ZnInGaSnN4 (Pm)

This crystal was modelled from ZnGa2SnN4 (Pmm2; itself made from GaAlP2 by substitution) by replacing 50% of the Ga by In in an ordered pattern.

Structure relaxed by PBEsol in the program VASP. Also run on that structure: the hybrid HSE06 (VASP). Relaxed separately: the machine-learned potential MACE-MPA-0.

Computing times, on virtual CPUs of a shared AMD EPYC server
Method | k-points | One run
PBEsol (VASP) | 8×4×6 | 3.5 min on 1 CPU
r2SCAN (VASP) | 8×4×6 | 2.8 min on 6 CPUs
HSE06 (VASP) | 4×2×3 | 2.2 min on 12 CPUs
M06-SX (VASP) | 4×2×3 | 2.4 min on 12 CPUs
MACE-MPA-0 | n/a | under 1 s on 1 CPU
One run is the wall time to compute the 8-atom cell from scratch, at fixed geometry with those k-points, plus any analysis of its bands, orbitals and charges, which differs between methods.

The crystal is monoclinic, Pm (No. 6), with a = 4.726 Å, b = 3.362 Å, c = 6.758 Å, β = 90.0°. Its sites are N 1b (0.722, 1/2, 0.250), 1a (0.257, 0, 0.980), 1b (0.778, 1/2, 0.754), 1a (0.243, 0, 0.516); Zn 1b (0.489, 1/2, 0.992); In 1a (0.999, 0, 0.232); Ga 1a (0.003, 0, 0.763); Sn 1b (0.509, 1/2, 0.513). Zn has 4 N at 2.01 to 2.11 Å; In has 4 N at 2.10 to 2.24 Å; Ga has 4 N at 1.89 to 2.02 Å.

At 0 K, PBEsol finds no imaginary vibration at the zone centre. Its PBEsol energy of mixing from ZnGa2SnN4 and ZnIn2SnN4 in the Pmm2 structure is +6 meV/atom.

Property | PBEsol | HSE06 | MACE-MPA-0
Band gap (eV) | 0.00 | 0.66 | n/a
Formation energy (eV/atom) | −0.144 | n/a | −0.074
Volume per atom (Å³) | 13.42 | n/a | 13.89
Bulk modulus (GPa) | 147 | n/a | 126
Shear modulus (GPa) | 67 | n/a | 59
Debye temperature from elasticity (K) | 446 | n/a | 422

It has no band gap in PBEsol. GAM in the program VASP disagrees on the formation energy, giving 0.199 eV/atom. The hybrid M06-SX in the program VASP disagrees on the band gap, giving 0.95 eV.